Crystal record: Nb2TaMo (C2/m)

This crystal was built from Nb2WMo (C2/m; itself made from NbW by substitution) by replacing W by Ta.

Method
The geometry is from r2SCAN (500 eV cutoff) under symmetry constraints. Values from the hybrid HSE06 follow a separate relaxation.

Computing times, on virtual CPUs of a shared AMD EPYC server
Method | k-points | One run
r2SCAN | 9×9×15 | 91 s on 1 CPU
r2SCAN+SOC | 9×9×15 | 2 min on 2 CPUs
HSE06 | 7×7×12 | 62 s on 4 CPUs
PBEsol+DMFT (w2dynamics) | 12×12×12 | not given
One run is the wall time to compute the 4-atom cell from scratch, at fixed geometry with those k-points, plus any analysis of its bands, orbitals and charges, which differs between methods. DMFT's k-points and times are for primitive cells, which can have fewer atoms, and one run covers its bands and all the iterations of its loop.

The plasma energy is the unscreened one, from the bands' slopes on the Fermi surface, which was sampled on a fine grid of its own, and not on the k-mesh. It is not the plasmon's energy, which is shifted by transitions between bands. Among metals that have been measured, Drude fits to optical data mostly come within 10% of such values for simple and noble metals. They are up to about 40% lower for transition metals and their compounds, and lower still for strongly correlated ones. The mean over directions is a root mean square. Spin-orbit coupling can matter with Ta: in tests on metals with 5d elements, it lowered the plasma energy by 5% typically and 17% at most. The resistivity is only the part that phonons cause in a perfect, ordered crystal, by the Boltzmann equation with harmonic phonons and no thermal expansion. In tests, half of 74 compounds measured 1.1 to 2 times r2SCAN's value, or 1.2 to 2.1 times PBEsol's, in part from their defects. A quarter measured more, carbides often several times as much, and a few about a third less than was computed. Spin-orbit coupling is left out, and can matter with Ta: in tests with Ta, W, Re, Ir and Pt, leaving it out put the resistivity 4 to 36% low. The mean over directions is the inverse of the mean conductivity, and is near a polycrystal's value. HSE06 tends to make a metal's bands too wide and its moments too large, so a GGA is often nearer to measurement.

Properties
Method | Formation energy (eV/atom) | Volume per atom (Å³) | Resistivity from phonons at 300 K (mean over directions), in μΩ cm | Drude plasma energy (mean over directions), in eV
r2SCAN | −0.044 | 17.30 | 12.7 | 8.14
HSE06 | −0.044 | 17.15 | n/a | n/a

It has no band gap in r2SCAN, and the states at the Fermi level are mainly Nb d and Ta d. It has none in HSE06 either. Dynamical mean-field theory (PBEsol+DMFT in w2dynamics; U = 3.2 eV and J = 0.53 eV on Mo d; U = 3 eV and J = 0.48 eV on Nb d) describes the paramagnet at 600 K. Such results depend on U and J. The paramagnet is a Fermi liquid. It has a mass enhancement of 1.1 and no large unscreened d moment.

Stability
At 0 K, r2SCAN finds no imaginary vibration in a supercell of 80 atoms.

Structure
The crystal is monoclinic (C2/m). Its primitive cell in POSCAR format:
Nb2TaMo
1.0
2.7663 -4.5991 -0.04
2.7663 4.5991 -0.04
-0.9448 0 2.7339
Nb Mo Ta
2 1 1
Direct
0.5 0 0
0 0.5 0
0 0 0.5
0.5 0.5 0.5